Hexagonal Na2MgHg from first principles

This crystal was built from Na2MgCd (P63/mmc; itself made from Na2MgPb by substitution) by replacing Cd by Hg.

Method
VASP relaxed the cell in LDA, with PBE PAW potentials (Na_pv, Mg, Hg), a 450 eV cutoff, Gaussian smearing of 0.1 eV. A copy was also relaxed with r2SCAN+SOC (our DFT code), the machine-learned potential PET-MAD-S 1.6 and RPBE (our DFT code).

Computing times, on virtual CPUs of a shared Intel Xeon (Granite Rapids) server
Method | k-points | One run
LDA (VASP) | 8×8×4 | not given
RPBE (our DFT code) | 8×8×4 | 15 s on 1 CPU
r2SCAN+SOC (our DFT code) | 8×8×4 | 2.1 min on 4 CPUs
PET-MAD-S 1.6 | n/a | under 1 s on 1 CPU
One run is the wall time to compute the 8-atom cell from scratch, at fixed geometry with those k-points, plus any analysis of its bands, orbitals and charges, which differs between methods.

A machine-learned potential finds that this structure, once disturbed, distorts and gains at least 6 meV per atom. The density of states is a broadened average over interpolated bands, and can be 20% or more from the value at the Fermi level itself.

Structure
The crystal is hexagonal, P63/mmc (No. 194), with a = 4.922 Å, c = 9.398 Å. Its sites are Na 4f (2/3, 1/3, 0.078); Mg 2b (0, 0, 1/4); Hg 2c (1/3, 2/3, 1/4).

Properties
Property | LDA | r2SCAN+SOC | PET-MAD-S 1.6 | RPBE
Formation energy (eV/atom) | −0.160 | −0.156 | −0.107 | n/a
Volume per atom (Å³) | 24.65 | 26.03 | 26.83 | 29.16
Bulk modulus (GPa) | 26 | n/a | 21 | 16
Density of states at E_F (states/eV per atom) | 0.48 | 0.46 | n/a | 0.51
Shear modulus (GPa) | 7 | n/a | 8 | 6
Highest phonon at Γ (cm⁻¹) | 211 | n/a | 200 | 175

It has no band gap in LDA.

Stability
At 0 K, LDA finds no imaginary vibration at the zone centre.